Relaxed structures: PbSn2Se3

In PbSn2Se3, every Se atom was replaced by S or Te. Each began in the structure of PbSn2Se3, and the atoms and the lattice relaxed within its symmetry.

PbSn2Se3 (P-3m1), relaxed in PBEsol (VASP):
{"group": "P-3m1", "cell": {"a": 4.243, "c": 10.402}, "sites": [["Pb", "1a", 0, 0, 0], ["Se", "1b", 0, 0, 0.5], ["Se", "2d", "1/3", "2/3", 0.8262], ["Sn", "2d", "1/3", "2/3", 0.3365]]}

PbSn2Se3 (P-3m1), relaxed in N12 (VASP):
{"group": "P-3m1", "cell": {"a": 4.267, "c": 10.462}, "sites": [["Pb", "1a", 0, 0, 0], ["Se", "1b", 0, 0, 0.5], ["Se", "2d", "1/3", "2/3", 0.826], ["Sn", "2d", "1/3", "2/3", 0.3366]]}

PbSn2Se3 (P-3m1), relaxed in LDA (ABINIT):
{"group": "P-3m1", "cell": {"a": 4.202, "c": 10.303}, "sites": [["Pb", "1a", 0, 0, 0], ["Se", "1b", 0, 0, 0.5], ["Se", "2d", "1/3", "2/3", 0.8263], ["Sn", "2d", "1/3", "2/3", 0.3365]]}

PbSn2S3 (P-3m1), relaxed in PBEsol (VASP):
{"group": "P-3m1", "cell": {"a": 4.098, "c": 10.047}, "sites": [["Pb", "1a", 0, 0, 0], ["S", "1b", 0, 0, 0.5], ["S", "2d", "1/3", "2/3", 0.8256], ["Sn", "2d", "1/3", "2/3", 0.3367]]}

PbSn2S3 (P-3m1), relaxed in N12 (VASP):
{"group": "P-3m1", "cell": {"a": 4.119, "c": 10.091}, "sites": [["Pb", "1a", 0, 0, 0], ["S", "1b", 0, 0, 0.5], ["S", "2d", "1/3", "2/3", 0.826], ["Sn", "2d", "1/3", "2/3", 0.3366]]}

PbSn2S3 (P-3m1), relaxed in LDA (ABINIT):
{"group": "P-3m1", "cell": {"a": 4.06, "c": 9.958}, "sites": [["Pb", "1a", 0, 0, 0], ["S", "1b", 0, 0, 0.5], ["S", "2d", "1/3", "2/3", 0.8256], ["Sn", "2d", "1/3", "2/3", 0.3367]]}

PbSn2Te3 (P-3m1), relaxed in PBEsol (VASP):
{"group": "P-3m1", "cell": {"a": 4.483, "c": 10.989}, "sites": [["Pb", "1a", 0, 0, 0], ["Sn", "2d", "1/3", "2/3", 0.3366], ["Te", "1b", 0, 0, 0.5], ["Te", "2d", "1/3", "2/3", 0.8262]]}

PbSn2Te3 (P-3m1), relaxed in N12 (VASP):
{"group": "P-3m1", "cell": {"a": 4.506, "c": 11.046}, "sites": [["Pb", "1a", 0, 0, 0], ["Sn", "2d", "1/3", "2/3", 0.3369], ["Te", "1b", 0, 0, 0.5], ["Te", "2d", "1/3", "2/3", 0.8257]]}

PbSn2Te3 (P-3m1), relaxed in LDA (ABINIT):
{"group": "P-3m1", "cell": {"a": 4.444, "c": 10.888}, "sites": [["Pb", "1a", 0, 0, 0], ["Sn", "2d", "1/3", "2/3", 0.3364], ["Te", "1b", 0, 0, 0.5], ["Te", "2d", "1/3", "2/3", 0.8265]]}

PbSn2S3 (P-3m1), held on the lattice of PbSn2Se3, relaxed in PBEsol (VASP):
{"group": "P-3m1", "cell": {"a": 4.242, "c": 10.402}, "sites": [["Pb", "1a", 0, 0, 0], ["S", "1b", 0, 0, 0.5], ["S", "2d", "1/3", "2/3", 0.8269], ["Sn", "2d", "1/3", "2/3", 0.3361]]}

PbSn2S3 (P-3m1), held on the lattice of PbSn2Se3, relaxed in N12 (VASP):
{"group": "P-3m1", "cell": {"a": 4.267, "c": 10.462}, "sites": [["Pb", "1a", 0, 0, 0], ["S", "1b", 0, 0, 0.5], ["S", "2d", "1/3", "2/3", 0.8272], ["Sn", "2d", "1/3", "2/3", 0.3359]]}

PbSn2S3 (P-3m1), held on the lattice of PbSn2Se3, relaxed in LDA (ABINIT):
{"group": "P-3m1", "cell": {"a": 4.202, "c": 10.302}, "sites": [["Pb", "1a", 0, 0, 0], ["S", "1b", 0, 0, 0.5], ["S", "2d", "1/3", "2/3", 0.8269], ["Sn", "2d", "1/3", "2/3", 0.3361]]}
